Relaxed structures: GeSi2

In GeSi2, every Ge atom was replaced by C or Sn. Each began in the structure of GeSi2, and the atoms and the lattice relaxed within its symmetry.

GeSi2 (I-4m2), relaxed in LDA (ABINIT):
{"group": "I-4m2", "cell": {"a": 3.861, "c": 16.373}, "sites": [["Ge", "4f", 0, 0.5, 0.5842], ["Si", "2b", 0, 0, 0.5], ["Si", "2c", 0, 0.5, 0.25], ["Si", "4e", 0, 0, 0.1688]]}

CSi2 (I-4m2), relaxed in LDA (ABINIT):
{"group": "I-4m2", "cell": {"a": 3.222, "c": 14.544}, "sites": [["C", "4f", 0, 0.5, 0.071], ["Si", "2a", 0, 0, 0], ["Si", "2d", 0, 0.5, 0.75], ["Si", "4e", 0, 0, 0.3586]]}

SnSi2 (I-4m2), relaxed in LDA (ABINIT):
{"group": "I-4m2", "cell": {"a": 4.064, "c": 17.335}, "sites": [["Si", "2b", 0, 0, 0.5], ["Si", "2c", 0, 0.5, 0.25], ["Si", "4e", 0, 0, 0.1771], ["Sn", "4f", 0, 0.5, 0.5881]]}

SnSi2 (I-4m2), held on the lattice of GeSi2, relaxed in r2SCAN (VASP):
{"group": "I-4m2", "cell": {"a": 3.896, "c": 16.512}, "sites": [["Si", "2b", 0, 0, 0.5], ["Si", "2c", 0, 0.5, 0.25], ["Si", "4e", 0, 0, 0.1782], ["Sn", "4f", 0, 0.5, 0.5885]]}

SnSi2 (I-4m2), held on the lattice of GeSi2, relaxed in LDA (ABINIT):
{"group": "I-4m2", "cell": {"a": 3.863, "c": 16.358}, "sites": [["Si", "2b", 0, 0, 0.5], ["Si", "2c", 0, 0.5, 0.25], ["Si", "4e", 0, 0, 0.1785], ["Sn", "4f", 0, 0.5, 0.5887]]}
